Relaxed structures: WMoRuNi

In WMoRuNi, every Mo atom was replaced by Ti, Nb or Ta. Each began in the structure of WMoRuNi, and the atoms and the lattice relaxed within its symmetry.

WMoRuNi (Pmmm), relaxed in AM05 (VASP):
{"group": "Pmmm", "cell": {"a": 3.766, "b": 3.782, "c": 3.787}, "sites": [["Mo", "1f", 0.5, 0.5, 0], ["Ni", "1g", 0, 0.5, 0.5], ["Ru", "1d", 0.5, 0, 0.5], ["W", "1a", 0, 0, 0]]}

WMoRuNi (Pmmm), relaxed in optPBE-vdW (VASP):
{"group": "Pmmm", "cell": {"a": 3.832, "b": 3.843, "c": 3.855}, "sites": [["Mo", "1f", 0.5, 0.5, 0], ["Ni", "1g", 0, 0.5, 0.5], ["Ru", "1d", 0.5, 0, 0.5], ["W", "1a", 0, 0, 0]]}

WMoRuNi (Pmmm), relaxed in SCAN (VASP):
{"group": "Pmmm", "cell": {"a": 3.766, "b": 3.788, "c": 3.795}, "sites": [["Mo", "1d", 0.5, 0, 0.5], ["Ni", "1g", 0, 0.5, 0.5], ["Ru", "1f", 0.5, 0.5, 0], ["W", "1a", 0, 0, 0]]}

WMoRuNi (Pmmm), relaxed in HISS (our DFT code):
{"group": "Pmmm", "cell": {"a": 3.754, "b": 3.784, "c": 3.798}, "sites": [["Mo", "1f", 0.5, 0.5, 0], ["Ni", "1d", 0.5, 0, 0.5], ["Ru", "1g", 0, 0.5, 0.5], ["W", "1a", 0, 0, 0]]}

WMoRuNi (Pmmm), relaxed in HSE06 (our DFT code):
{"group": "Pmmm", "cell": {"a": 3.777, "b": 3.787, "c": 3.809}, "sites": [["Mo", "1f", 0.5, 0.5, 0], ["Ni", "1d", 0.5, 0, 0.5], ["Ru", "1g", 0, 0.5, 0.5], ["W", "1a", 0, 0, 0]]}

WTiRuNi (Pmmm), relaxed in PBEsol (our DFT code):
{"group": "Pmmm", "cell": {"a": 3.625, "b": 3.813, "c": 3.945}, "sites": [["Ni", "1d", 0.5, 0, 0.5], ["Ru", "1f", 0.5, 0.5, 0], ["Ti", "1g", 0, 0.5, 0.5], ["W", "1a", 0, 0, 0]]}

WTiRuNi (Pmmm), relaxed in optPBE-vdW (VASP):
{"group": "Pmmm", "cell": {"a": 3.672, "b": 3.866, "c": 4.006}, "sites": [["Ni", "1d", 0.5, 0, 0.5], ["Ru", "1f", 0.5, 0.5, 0], ["Ti", "1g", 0, 0.5, 0.5], ["W", "1a", 0, 0, 0]]}

WTiRuNi (Pmmm), relaxed in SCAN (VASP):
{"group": "Pmmm", "cell": {"a": 3.593, "b": 3.766, "c": 4.011}, "sites": [["Ni", "1d", 0.5, 0, 0.5], ["Ru", "1f", 0.5, 0.5, 0], ["Ti", "1g", 0, 0.5, 0.5], ["W", "1a", 0, 0, 0]]}

WTiRuNi (Pmmm), relaxed in HISS (our DFT code):
{"group": "Pmmm", "cell": {"a": 3.565, "b": 3.808, "c": 4.015}, "sites": [["Ni", "1d", 0.5, 0, 0.5], ["Ru", "1f", 0.5, 0.5, 0], ["Ti", "1g", 0, 0.5, 0.5], ["W", "1a", 0, 0, 0]]}

WTiRuNi (Pmmm), relaxed in HSE06 (our DFT code):
{"group": "Pmmm", "cell": {"a": 3.605, "b": 3.804, "c": 4.007}, "sites": [["Ni", "1d", 0.5, 0, 0.5], ["Ru", "1f", 0.5, 0.5, 0], ["Ti", "1g", 0, 0.5, 0.5], ["W", "1a", 0, 0, 0]]}

WNbRuNi (Pmmm), relaxed in PBEsol (our DFT code):
{"group": "Pmmm", "cell": {"a": 3.783, "b": 3.839, "c": 3.892}, "sites": [["Nb", "1g", 0, 0.5, 0.5], ["Ni", "1d", 0.5, 0, 0.5], ["Ru", "1f", 0.5, 0.5, 0], ["W", "1a", 0, 0, 0]]}

WNbRuNi (Pmmm), relaxed in optPBE-vdW (VASP):
{"group": "Pmmm", "cell": {"a": 3.834, "b": 3.883, "c": 3.954}, "sites": [["Nb", "1g", 0, 0.5, 0.5], ["Ni", "1d", 0.5, 0, 0.5], ["Ru", "1f", 0.5, 0.5, 0], ["W", "1a", 0, 0, 0]]}

WNbRuNi (Pmmm), relaxed in SCAN (VASP):
{"group": "Pmmm", "cell": {"a": 3.777, "b": 3.781, "c": 3.97}, "sites": [["Nb", "1g", 0, 0.5, 0.5], ["Ni", "1d", 0.5, 0, 0.5], ["Ru", "1f", 0.5, 0.5, 0], ["W", "1a", 0, 0, 0]]}

WNbRuNi (Pmmm), relaxed in HISS (our DFT code):
{"group": "Pmmm", "cell": {"a": 3.746, "b": 3.808, "c": 3.947}, "sites": [["Nb", "1g", 0, 0.5, 0.5], ["Ni", "1d", 0.5, 0, 0.5], ["Ru", "1f", 0.5, 0.5, 0], ["W", "1a", 0, 0, 0]]}

WNbRuNi (Pmmm), relaxed in HSE06 (our DFT code):
{"group": "Pmmm", "cell": {"a": 3.768, "b": 3.812, "c": 3.951}, "sites": [["Nb", "1g", 0, 0.5, 0.5], ["Ni", "1d", 0.5, 0, 0.5], ["Ru", "1f", 0.5, 0.5, 0], ["W", "1a", 0, 0, 0]]}

WTaRuNi (Pmmm), relaxed in PBEsol (our DFT code):
{"group": "Pmmm", "cell": {"a": 3.774, "b": 3.832, "c": 3.916}, "sites": [["Ni", "1d", 0.5, 0, 0.5], ["Ru", "1f", 0.5, 0.5, 0], ["Ta", "1g", 0, 0.5, 0.5], ["W", "1a", 0, 0, 0]]}

WTaRuNi (Pmmm), relaxed in AM05 (VASP):
{"group": "Pmmm", "cell": {"a": 3.763, "b": 3.806, "c": 3.922}, "sites": [["Ni", "1d", 0.5, 0, 0.5], ["Ru", "1f", 0.5, 0.5, 0], ["Ta", "1g", 0, 0.5, 0.5], ["W", "1a", 0, 0, 0]]}

WTaRuNi (Pmmm), relaxed in optPBE-vdW (VASP):
{"group": "Pmmm", "cell": {"a": 3.827, "b": 3.879, "c": 3.979}, "sites": [["Ni", "1d", 0.5, 0, 0.5], ["Ru", "1f", 0.5, 0.5, 0], ["Ta", "1g", 0, 0.5, 0.5], ["W", "1a", 0, 0, 0]]}

WTaRuNi (Pmmm), relaxed in SCAN (VASP):
{"group": "Pmmm", "cell": {"a": 3.763, "b": 3.789, "c": 3.935}, "sites": [["Ni", "1d", 0.5, 0, 0.5], ["Ru", "1f", 0.5, 0.5, 0], ["Ta", "1g", 0, 0.5, 0.5], ["W", "1a", 0, 0, 0]]}

WTaRuNi (Pmmm), relaxed in HISS (our DFT code):
{"group": "Pmmm", "cell": {"a": 3.734, "b": 3.814, "c": 3.968}, "sites": [["Ni", "1d", 0.5, 0, 0.5], ["Ru", "1f", 0.5, 0.5, 0], ["Ta", "1g", 0, 0.5, 0.5], ["W", "1a", 0, 0, 0]]}

WTaRuNi (Pmmm), relaxed in HSE06 (our DFT code):
{"group": "Pmmm", "cell": {"a": 3.762, "b": 3.809, "c": 3.977}, "sites": [["Ni", "1d", 0.5, 0, 0.5], ["Ru", "1f", 0.5, 0.5, 0], ["Ta", "1g", 0, 0.5, 0.5], ["W", "1a", 0, 0, 0]]}

WTaRuNi (Pmmm), held on the lattice of WMoRuNi, spin-polarized, relaxed in r2SCAN (our DFT code):
{"group": "Pmmm", "cell": {"a": 3.798, "b": 3.805, "c": 3.82}, "sites": [["Ni", "1g", 0, 0.5, 0.5], ["Ru", "1d", 0.5, 0, 0.5], ["Ta", "1f", 0.5, 0.5, 0], ["W", "1a", 0, 0, 0]]}

WTaRuNi (Pmmm), held on the lattice of WMoRuNi, spin-polarized, relaxed in PBEsol (our DFT code):
{"group": "Pmmm", "cell": {"a": 3.783, "b": 3.788, "c": 3.801}, "sites": [["Ni", "1g", 0, 0.5, 0.5], ["Ru", "1d", 0.5, 0, 0.5], ["Ta", "1f", 0.5, 0.5, 0], ["W", "1a", 0, 0, 0]]}

WTaRuNi (Pmmm), held on the lattice of WMoRuNi, spin-polarized, relaxed in optPBE-vdW (VASP):
{"group": "Pmmm", "cell": {"a": 3.832, "b": 3.843, "c": 3.855}, "sites": [["Ni", "1g", 0, 0.5, 0.5], ["Ru", "1d", 0.5, 0, 0.5], ["Ta", "1f", 0.5, 0.5, 0], ["W", "1a", 0, 0, 0]]}

WTaRuNi (Pmmm), held on the lattice of WMoRuNi, spin-polarized, relaxed in SCAN (VASP):
{"group": "Pmmm", "cell": {"a": 3.766, "b": 3.788, "c": 3.796}, "sites": [["Ni", "1g", 0, 0.5, 0.5], ["Ru", "1f", 0.5, 0.5, 0], ["Ta", "1d", 0.5, 0, 0.5], ["W", "1a", 0, 0, 0]]}
